Hexagonal RbBaSb from first principles

This crystal was built from LiBaSb (P63/mmc) by replacing Li by Rb.

PBEsol: plane-wave DFT (Quantum ESPRESSO), gave the structure
HSE06: hybrid DFT (VASP), relaxed for itself
PET-OMat-S: machine-learned potential, relaxed for itself
MVS: meta-GGA DFT (VASP), at the PBEsol geometry

Computing times, on virtual CPUs of a shared Intel Xeon server
Method | k-points | One run
PBEsol (Quantum ESPRESSO) | 6×6×3 | 2.3 min on 2 CPUs
MVS (VASP) | 6×6×3 | not given
r2SCAN (VASP) | 6×6×3 | not given
HSE06 (VASP) | 3×3×2 | not given
PET-OMat-S | n/a | under 1 s on 1 CPU
One run is the wall time to compute the 6-atom cell from scratch, at fixed geometry with those k-points, plus any analysis of its bands, orbitals and charges, which differs between methods. Semilocal runs correct the energies, forces and stresses of HSE06 (VASP) for a coarse k-mesh, and a single run's time leaves them out.

The cell's proportions changed by 30% as it relaxed. A machine-learned potential finds that this structure, once disturbed, distorts and gains at least 132 meV per atom. Spin-orbit coupling is left out of the properties listed below, though the crystal holds Sb. MVS is the meta-GGA “made very simple”, a forerunner of SCAN. The HSE06 k-mesh is coarse, which can put its gap about 0.1 eV off.

The crystal is hexagonal (P63/mmc). Its primitive cell in fractional coordinates:
a, b, c = 5.803, 5.803, 8.146 Å; α, β, γ = 90°, 90°, 120°
Rb 0.3333 0.6667 0.25
Rb 0.6667 0.3333 0.75
Sb 0.3333 0.6667 0.75
Sb 0.6667 0.3333 0.25
Ba 0 0 0
Ba 0 0 0.5

At 0 K, PBEsol finds a vibration that is very soft or unstable.

Property | Method and value
Band gap (eV) | PBEsol gives 0.00, HSE06 gives 0.45, MVS gives 0.49
Formation energy (eV/atom) | PBEsol gives −0.601, HSE06 gives −0.693, PET-OMat-S gives −0.569
Volume per atom (Å³) | PBEsol gives 39.59, HSE06 gives 41.79, PET-OMat-S gives 42.76
Bulk modulus (GPa) | PBEsol gives 22, PET-OMat-S gives 20
Harmonic-mean electron mass (m_e) | HSE06 gives 0.214, MVS gives 0.292
Harmonic-mean hole mass (m_e) | HSE06 gives 0.19, MVS gives 0.23
Shear modulus (GPa) | PBEsol gives 10, PET-OMat-S gives 5

It has no band gap in PBEsol. The hybrid MN15 in the program VASP has no result, as it failed a test of convergence.